Relaxed structures: Ca2ZnTeO6

In Ca2ZnTeO6, one Ca atom in 6 (site 1 of 2) was replaced by Sc, In or Sb. All runs used one cell of 30 atoms, in which the atoms and the lattice relaxed.

Ca2ZnTeO6 (R3), relaxed in PBEsol (VASP):
{"group": "R3", "cell": {"a": 5.545, "c": 13.456}, "sites": [["Ca", "3a", 0, 0, 0.495], ["Ca", "3a", 0, 0, 0.9964], ["O", "9b", 0.0079, 0.4193, 0.4724], ["O", "9b", 0.0908, 0.7323, 0.3087], ["Te", "3a", 0, 0, 0.7291], ["Zn", "3a", 0, 0, 0.2352]]}

Sc substituting for Ca (site 1 of 2) in Ca2ZnTeO6 (R3), 1 in 6, relaxed in PBEsol (VASP):
30
Lattice="-2.7515 -4.7657 0 2.7515 -4.7657 0 0 0 13.901" pbc="T T T"
O 0.888 -7.766 0.429
O -1.667 -6.418 0.429
O 0.778 -4.879 0.429
Zn 0 -3.177 1.398
Ca 0 -6.354 2.37
O -1.124 -4.398 2.816
O 1.619 -3.54 2.816
O -0.495 -1.593 2.816
Te 0 0 3.784
Ca 0 -3.177 4.632
O 0.494 -8.075 5.008
O -1.737 -5.921 5.008
O 1.243 -5.067 5.008
Zn 0 -6.354 5.928
Ca 0 0 6.903
O -0.47 -4.741 7.356
O 1.589 -2.802 7.356
O -1.119 -1.988 7.356
Te 0 -3.177 8.38
Ca 0 -6.354 9.108
O 1.007 -4.35 9.598
O -1.519 -3.463 9.598
O 0.512 -1.718 9.598
Zn 0 0 10.542
Ca 0 -3.177 11.493
O -0.505 -8.022 12.059
O 1.697 -5.958 12.059
O -1.192 -5.083 12.059
Te 0 -6.354 13.1
Sc 0 0 13.562

In substituting for Ca (site 1 of 2) in Ca2ZnTeO6 (R3), 1 in 6, relaxed in PBEsol (VASP):
30
Lattice="-2.7612 -4.7825 0 2.7612 -4.7825 0 0 0 13.9062" pbc="T T T"
O 0.925 -7.741 0.436
O -1.644 -6.496 0.436
O 0.719 -4.894 0.436
Zn 0 -3.188 1.436
Ca 0 -6.377 2.389
O -1.134 -4.414 2.812
O 1.629 -3.557 2.812
O -0.495 -1.594 2.812
Te 0 0 3.79
Ca 0 -3.188 4.643
O 0.496 -8.102 5.008
O -1.742 -5.943 5.008
O 1.246 -5.085 5.008
Zn 0 -6.377 5.933
Ca 0 0 6.906
O -0.473 -4.757 7.352
O 1.595 -2.814 7.352
O -1.121 -1.994 7.352
Te 0 -3.188 8.376
Ca 0 -6.377 9.105
O 1.009 -4.366 9.599
O -1.525 -3.473 9.599
O 0.516 -1.726 9.599
Zn 0 0 10.527
Ca 0 -3.188 11.483
O -0.508 -8.013 12.043
O 1.671 -5.999 12.043
O -1.163 -5.119 12.043
Te 0 -6.377 13.086
In 0 0 13.647

Sb substituting for Ca (site 1 of 2) in Ca2ZnTeO6 (R3), 1 in 6, relaxed in PBEsol (VASP):
30
Lattice="-2.7889 -4.8306 0 2.7889 -4.8306 0 0 0 13.7781" pbc="T T T"
O 1.111 -7.588 0.367
O -1.549 -6.83 0.367
O 0.438 -4.904 0.367
Zn 0 -3.22 1.448
Ca 0 -6.441 2.333
O -1.154 -4.465 2.781
O 1.654 -3.597 2.781
O -0.501 -1.599 2.781
Te 0 0 3.75
Ca 0 -3.22 4.622
O 0.505 -8.193 4.973
O -1.77 -6.002 4.973
O 1.265 -5.127 4.973
Zn 0 -6.441 5.846
Ca 0 0 6.852
O -0.489 -4.788 7.291
O 1.602 -2.86 7.291
O -1.113 -2.013 7.291
Te 0 -3.22 8.321
Ca 0 -6.441 8.991
O 0.989 -4.419 9.539
O -1.533 -3.478 9.539
O 0.544 -1.764 9.539
Zn 0 0 10.385
Ca 0 -3.22 11.48
O -0.469 -8.196 11.944
O 1.754 -5.969 11.944
O -1.286 -5.157 11.944
Te 0 -6.441 12.982
Sb 0 0 13.506
